Relaxed structures: HfN

Superlattices of HfN and ScN were built with (001) interfaces. Each has n planes of Hf and then n of Sc, and n was varied. Each stands free: its atoms and lattice relaxed, so the two kinds of layer share one in-plane lattice. The two pure crystals are given unstrained, in the same structure.

HfScN2 (P4/mmm), 1 + 1 superlattice, relaxed in PBEsol:
{"group": "P4/mmm", "cell": {"a": 3.168, "c": 4.468}, "sites": [["Hf", "1d", 0.5, 0.5, 0.5], ["N", "1b", 0, 0, 0.5], ["N", "1c", 0.5, 0.5, 0], ["Sc", "1a", 0, 0, 0]]}

HfScN2 (P4/mmm), 1 + 1 superlattice, relaxed in r2SCAN:
{"group": "P4/mmm", "cell": {"a": 3.187, "c": 4.495}, "sites": [["Hf", "1d", 0.5, 0.5, 0.5], ["N", "1b", 0, 0, 0.5], ["N", "1c", 0.5, 0.5, 0], ["Sc", "1a", 0, 0, 0]]}

HfScN2 (P4/nmm), 2 + 2 superlattice, relaxed in PBEsol:
{"group": "P4/nmm", "origin": 2, "cell": {"a": 3.166, "c": 8.974}, "sites": [["Hf", "2c", 0.25, 0.25, 0.6307], ["N", "2c", 0.25, 0.25, 0.3741], ["N", "2c", 0.25, 0.25, 0.8735], ["Sc", "2c", 0.25, 0.25, 0.1203]]}
